InGa3S4 (P3m1)

The starting structure is that of GaS (P6_3/mmc), with 1/4 of the Ga replaced by In in one ordered arrangement.

PBE+D3(BJ): plane-wave DFT (our DFT code), gave the structure
HSE06: hybrid DFT (our DFT code), at the PBE+D3(BJ) geometry
r2SCAN: meta-GGA DFT (VASP), at the PBE+D3(BJ) geometry

Computing times, on virtual CPUs of a shared Intel Xeon (Granite Rapids) server
Method | k-points | One run
PBE+D3(BJ) (our DFT code) | 8×8×2 | 46 s on 1 CPU
r2SCAN (VASP) | 8×8×2 | not given
HSE06 (our DFT code) | 5×5×1 | 3.1 min on 1 CPU
One run is the wall time to compute the 8-atom cell from scratch, at fixed geometry with those k-points, plus any analysis of its bands, orbitals and charges, which differs between methods.

The formation energy's elemental references include the S8 molecule.

Property | Method and value
Band gap (eV) | PBE+D3(BJ) gives 1.27, HSE06 gives 2.13, r2SCAN gives 1.70
Formation energy (eV/atom) | PBE+D3(BJ) gives −0.679
Volume per atom (Å³) | PBE+D3(BJ) gives 22.68
Harmonic-mean electron mass (m_e) | PBE+D3(BJ) gives 0.183
Harmonic-mean hole mass (m_e) | PBE+D3(BJ) gives 0.38
Highest TO phonon at Γ (cm⁻¹) | PBE+D3(BJ) gives 345

In PBE+D3(BJ) the gap is direct; the valence edge is mainly S p; the conduction edge is mainly Ga s and S s.

At 0 K, PBE+D3(BJ) finds no imaginary vibration at the zone centre.

The crystal is trigonal (P3m1). Its primitive cell in POSCAR format:
InGa3S4
1.0
1.828 -3.1662 0
-3.656 0 0
0 0 -15.677
S Ga In
4 3 1
Direct
0.6667 0.3333 0.0933
0 0 0.606
0 0 0.897
0.6667 0.3333 0.4122
0.6667 0.3333 0.6731
0 0 0.1609
0.6667 0.3333 0.8294
0 0 0.3282